Relaxed structures: Cu7Al6

Films of Cu7Al6 with (10-11) faces were cut to different thicknesses. Each has the bulk's composition, and bare surfaces. The in-plane lattice was held at the bulk's, and all atoms relaxed.

Cu7Al6 (R-3m), relaxed in PBEsol:
{"group": "R-3m", "cell": {"a": 4.856, "c": 25.182}, "sites": [["Al", "6c", 0, 0, 0.1674], ["Al", "6c", 0, 0, 0.3448], ["Al", "6c", 0, 0, 0.4499], ["Cu", "3a", 0, 0, 0], ["Cu", "18h", 0.0016, 0.5008, 0.4126]]}

Cu7Al6 (R-3m), relaxed in r2SCAN+D3(BJ):
{"group": "R-3m", "cell": {"a": 4.816, "c": 25.114}, "sites": [["Al", "6c", 0, 0, 0.1673], ["Al", "6c", 0, 0, 0.3458], ["Al", "6c", 0, 0, 0.4504], ["Cu", "3a", 0, 0, 0], ["Cu", "18h", 0.0019, 0.5009, 0.4123]]}

The (10-11) surface of Cu7Al6 (R-3m), 4.1 Å film, relaxed in r2SCAN:
13
Lattice="4.851 0 0 -2.4255 8.5368 0 0 0 16.7329" pbc="T T F"
Cu 2.426 2.544 6.768
Al 0 3.632 6.795
Al 0 0.932 7.088
Al 2.426 4.833 7.611
Cu -1.237 7.144 7.802
Cu 1.237 7.144 7.802
Cu 2.426 0.695 8.366
Cu 1.188 2.782 8.931
Cu 3.663 2.782 8.931
Al 0 5.094 9.121
Al 0 0.458 9.645
Al 2.426 6.295 9.938
Cu 0 7.382 9.965

The (10-11) surface of Cu7Al6 (R-3m), 4.1 Å film, relaxed in PBEsol:
13
Lattice="4.8564 0 0 -2.4282 8.5102 0 0 0 16.7329" pbc="T T F"
Cu 2.428 2.53 6.773
Al 0 3.572 6.778
Al 0 0.858 7.063
Al 2.428 4.82 7.608
Cu -1.235 7.111 7.801
Cu 1.235 7.111 7.801
Cu 2.428 0.693 8.366
Cu 1.193 2.784 8.931
Cu 3.663 2.784 8.931
Al 0 5.075 9.124
Al 0 0.528 9.67
Al 2.428 6.324 9.955
Cu 0 7.366 9.96

The (10-11) surface of Cu7Al6 (R-3m), 4.1 Å film, relaxed in r2SCAN+D3(BJ):
13
Lattice="4.8157 0 0 -2.4079 8.4861 0 0 0 16.7329" pbc="T T F"
Cu 2.408 2.521 6.762
Al 0 3.608 6.792
Al 0 0.912 7.081
Al 2.408 4.806 7.603
Cu -1.226 7.096 7.793
Cu 1.226 7.096 7.793
Cu 2.408 0.691 8.366
Cu 1.182 2.772 8.94
Cu 3.634 2.772 8.94
Al 0 5.061 9.13
Al 0 0.47 9.652
Al 2.408 6.26 9.941
Cu 0 7.347 9.971

The (10-11) surface of Cu7Al6 (R-3m), 8.3 Å film, relaxed in r2SCAN:
26
Lattice="4.851 0 0 -2.4255 8.5368 0 0 0 20.8812" pbc="T T F"
Al 0 3.374 6.634
Cu 2.426 2.459 6.673
Al 0 0.715 7.203
Al 2.426 4.74 7.571
Cu -1.249 6.973 7.894
Cu 1.249 6.973 7.894
Cu 2.426 0.563 8.219
Cu 1.217 2.663 8.871
Cu 3.634 2.663 8.871
Al 0 4.989 9.02
Al 0 0.634 9.949
Cu 0 7.4 9.962
Al 2.426 6.538 10.214
Al 2.426 4.083 10.667
Al 2.426 1.45 10.933
Cu 0 3.222 10.92
Al 0 5.633 11.861
Cu -1.217 7.958 12.01
Cu 1.217 7.958 12.01
Cu 0 1.522 12.662
Cu 1.249 3.648 12.988
Cu 3.602 3.648 12.988
Al 2.426 5.881 13.311
Al 2.426 1.37 13.678
Al 0 7.248 14.247
Cu 2.426 8.163 14.209

The (10-11) surface of Cu7Al6 (R-3m), 8.3 Å film, relaxed in PBEsol:
26
Lattice="4.8564 0 0 -2.4282 8.5102 0 0 0 20.8812" pbc="T T F"
Al 0 3.324 6.615
Cu 2.428 2.43 6.681
Al 0 0.662 7.213
Al 2.428 4.713 7.55
Cu -1.245 6.927 7.895
Cu 1.245 6.927 7.895
Cu 2.428 0.544 8.221
Cu 1.22 2.648 8.873
Cu 3.636 2.648 8.873
Al 0 4.956 9.009
Al 0 0.654 9.968
Cu 0 7.355 9.965
Al 2.428 6.525 10.203
Al 2.428 4.063 10.678
Al 2.428 1.424 10.913
Cu 0 3.233 10.916
Al 0 5.632 11.872
Cu -1.22 7.94 12.008
Cu 1.22 7.94 12.008
Cu 0 1.534 12.66
Cu 1.245 3.662 12.986
Cu 3.611 3.662 12.986
Al 2.428 5.876 13.331
Al 2.428 1.416 13.668
Cu 2.428 8.158 14.2
Al 0 7.264 14.266

The (10-11) surface of Cu7Al6 (R-3m), 8.3 Å film, relaxed in r2SCAN+D3(BJ):
26
Lattice="4.8157 0 0 -2.4079 8.4861 0 0 0 20.8812" pbc="T T F"
Al 0 3.383 6.643
Cu 2.408 2.443 6.674
Al 0 0.725 7.198
Al 2.408 4.717 7.575
Cu -1.238 6.938 7.894
Cu 1.238 6.938 7.894
Cu 2.408 0.567 8.228
Cu 1.209 2.656 8.876
Cu 3.607 2.656 8.876
Al 0 4.966 9.033
Al 0 0.627 9.938
Cu 0 7.367 9.962
Al 2.408 6.497 10.203
Al 2.408 4.062 10.678
Al 2.408 1.446 10.943
Cu 0 3.192 10.919
Al 0 5.593 11.849
Cu -1.209 7.902 12.005
Cu 1.209 7.902 12.005
Cu 0 1.505 12.654
Cu 1.238 3.62 12.987
Cu 3.578 3.62 12.987
Al 2.408 5.841 13.307
Al 2.408 1.347 13.683
Al 0 7.175 14.238
Cu 2.408 8.116 14.207

The (10-11) surface of Cu7Al6 (R-3m), 12.4 Å film, relaxed in r2SCAN:
39
Lattice="4.851 0 0 -2.4255 8.5368 0 0 0 25.0296" pbc="T T F"
Cu 2.426 2.473 6.692
Al 0 3.408 6.678
Al 0 0.712 7.25
Al 2.426 4.742 7.602
Cu -1.244 6.971 7.891
Cu 1.244 6.971 7.891
Cu 2.426 0.532 8.169
Cu 1.223 2.605 8.88
Cu 3.628 2.605 8.88
Al 0 4.971 9.03
Al 0 0.573 9.993
Cu 0 7.404 9.98
Al 2.426 6.471 10.119
Al 2.426 4.04 10.683
Cu 0 3.186 10.884
Al 2.426 1.429 11.082
Al 0 5.549 11.807
Cu -1.207 7.817 12.05
Cu 1.207 7.817 12.05
Cu 0 1.39 12.515
Cu 1.218 3.499 12.979
Cu 3.633 3.499 12.979
Al 2.426 5.768 13.223
Al 2.426 1.35 13.947
Cu 2.426 8.131 14.145
Al 0 7.276 14.347
Al 0 4.846 14.91
Al 0 2.207 15.037
Cu 2.426 3.913 15.049
Al 2.426 6.345 16
Cu 1.223 0.175 16.149
Cu 3.628 0.175 16.149
Cu 2.426 2.247 16.86
Cu -1.182 4.346 17.138
Cu 1.182 4.346 17.138
Al 0 6.574 17.427
Al 0 2.068 17.779
Cu 2.426 0.306 18.337
Al 2.426 7.909 18.351

The (10-11) surface of Cu7Al6 (R-3m), 12.4 Å film, relaxed in PBEsol:
39
Lattice="4.8564 0 0 -2.4282 8.5102 0 0 0 25.0296" pbc="T T F"
Cu 2.428 2.436 6.7
Al 0 3.346 6.658
Al 0 0.648 7.257
Al 2.428 4.705 7.576
Cu -1.24 6.91 7.891
Cu 1.24 6.91 7.891
Cu 2.428 0.502 8.165
Cu 1.225 2.573 8.882
Cu 3.632 2.573 8.882
Al 0 4.929 9.018
Al 0 0.575 10.006
Cu 0 7.356 9.981
Al 2.428 6.445 10.115
Al 2.428 4.009 10.682
Cu 0 3.179 10.883
Al 2.428 1.396 11.079
Al 0 5.528 11.808
Cu -1.21 7.787 12.049
Cu 1.21 7.787 12.049
Cu 0 1.385 12.515
Cu 1.218 3.495 12.981
Cu 3.639 3.495 12.981
Al 2.428 5.753 13.221
Al 2.428 1.375 13.951
Cu 2.428 8.102 14.147
Al 0 7.272 14.348
Al 0 4.836 14.914
Al 0 2.196 15.023
Cu 2.428 3.925 15.049
Al 2.428 6.352 16.012
Cu 1.225 0.197 16.147
Cu 3.632 0.197 16.147
Cu 2.428 2.269 16.864
Cu -1.188 4.371 17.139
Cu 1.188 4.371 17.139
Al 0 6.577 17.454
Al 0 2.123 17.772
Cu 2.428 0.335 18.33
Al 2.428 7.935 18.371

The (10-11) surface of Cu7Al6 (R-3m), 12.4 Å film, relaxed in r2SCAN+D3(BJ):
39
Lattice="4.8157 0 0 -2.4079 8.4861 0 0 0 25.0296" pbc="T T F"
Cu 2.408 2.457 6.707
Al 0 3.416 6.695
Al 0 0.727 7.256
Al 2.408 4.724 7.616
Cu -1.234 6.94 7.907
Cu 1.234 6.94 7.907
Cu 2.408 0.543 8.205
Cu 1.214 2.607 8.895
Cu 3.602 2.607 8.895
Al 0 4.952 9.051
Al 0 0.573 9.991
Cu 0 7.368 9.995
Al 2.408 6.436 10.131
Al 2.408 4.024 10.698
Cu 0 3.163 10.893
Al 2.408 1.429 11.091
Al 0 5.517 11.813
Cu -1.198 7.773 12.054
Cu 1.198 7.773 12.054
Cu 0 1.382 12.515
Cu 1.21 3.476 12.976
Cu 3.606 3.476 12.976
Al 2.408 5.733 13.217
Al 2.408 1.334 13.939
Cu 2.408 8.086 14.136
Al 0 7.225 14.331
Al 0 4.813 14.899
Al 0 2.19 15.039
Cu 2.408 3.881 15.035
Al 2.408 6.297 15.978
Cu 1.214 0.156 16.135
Cu 3.602 0.156 16.135
Cu 2.408 2.22 16.825
Cu -1.174 4.31 17.122
Cu 1.174 4.31 17.122
Al 0 6.525 17.413
Al 0 2.036 17.773
Cu 2.408 0.306 18.322
Al 2.408 7.833 18.334
